Crystal record: PtMoO4 (P2/c)

PtMoO4 was modelled from NiMoO4 (P2/c) by replacing Ni by Pt.

VASP relaxed the cell in r2SCAN, with PBE PAW potentials (O, Mo_sv, Pt), a 520 eV cutoff, Gaussian smearing of 0.1 eV. A copy was also relaxed with PBEsol (VASP) and the machine-learned potential PET-OMat-S.

Computing times, on virtual CPUs of a shared Intel Xeon server
Method | k-points | One run
r2SCAN (VASP) | 7×5×6 | not given
PBEsol (VASP) | 7×5×6 | not given
MS2 (GPAW) | 7×5×6 | 5.1 min on 8 CPUs
mTASK (VASP) | 7×5×6 | not given
HSE06 (VASP) | 4×3×4 | not given
PET-OMat-S | n/a | under 1 s on 1 CPU
PBEsol+DMFT (w2dynamics) | 8×8×6 | not given
One run is the wall time to compute the 12-atom cell from scratch, at fixed geometry with those k-points, plus any analysis of its bands, orbitals and charges, which differs between methods. DMFT's k-points and times are for primitive cells, which can have fewer atoms, and one run covers its bands and all the iterations of its loop.

Optical values are for the mean permittivity over polarisations, from direct transitions, broadened by 0.1 eV or more, and lack excitons, local fields and phonons. They have a k-mesh of their own (10×8×8), which can leave them a few per cent off. Free electrons have Gaussian fillings of 0.2 eV here, and an assumed damping of 0.1 eV. In tests on known metals, the reflectance of orange or red light was typically 5 points off, but up to 30 in coloured ones such as copper and gold. In tests on known crystals, the index and extinction at 193 nm were typically 0.1 off, and at times 0.6. The density of states is a broadened average over interpolated bands, and can be 20% or more from the value at the Fermi level itself.

{"space_group": "P2/c (No. 13)", "abc_angstrom": [4.607, 5.752, 5.078], "angles": [90, 91.24, 90], "sites": [["O", "4g", 0.2415, 0.1299, 0.0931], ["O", "4g", 0.2722, 0.6088, 0.0702], ["Pt", "2e", 0, 0.1513, 0.75], ["Mo", "2f", 0.5, 0.3443, 0.25]]}

Property | Method and value
Formation energy (eV/atom) | r2SCAN gives −1.364, PBEsol gives −1.307
Volume per atom (Å³) | r2SCAN gives 11.21, PBEsol gives 10.94, PET-OMat-S gives 11.43
Reflectance at 589 nm (%) | r2SCAN gives 31.8, PBEsol gives 41.4
Refractive index at 589 nm | r2SCAN gives 1.86, PBEsol gives 2.22
Extinction coefficient at 193 nm | r2SCAN gives 1.42, PBEsol gives 1.56
Bulk modulus (GPa) | PET-OMat-S gives 200
Density of states within 0.4 eV of E_F (states/eV per atom) | r2SCAN gives 0.39, PBEsol gives 0.39

It has no band gap in r2SCAN, and the states at the Fermi level are mainly Mo d, Pt d and O p. Dynamical mean-field theory (PBEsol+DMFT in w2dynamics; U = 3.7 eV and J = 0.53 eV on Mo d; a static U of 8 eV on O p) describes the paramagnet at 600 K. Such results depend on U and J, and some true Mott insulators stay metals. The paramagnet is a Fermi liquid. It has a mass enhancement of 1.2 and no large unscreened d moment.

At 0 K, PET-OMat-S finds no imaginary vibration in a supercell of 48 atoms.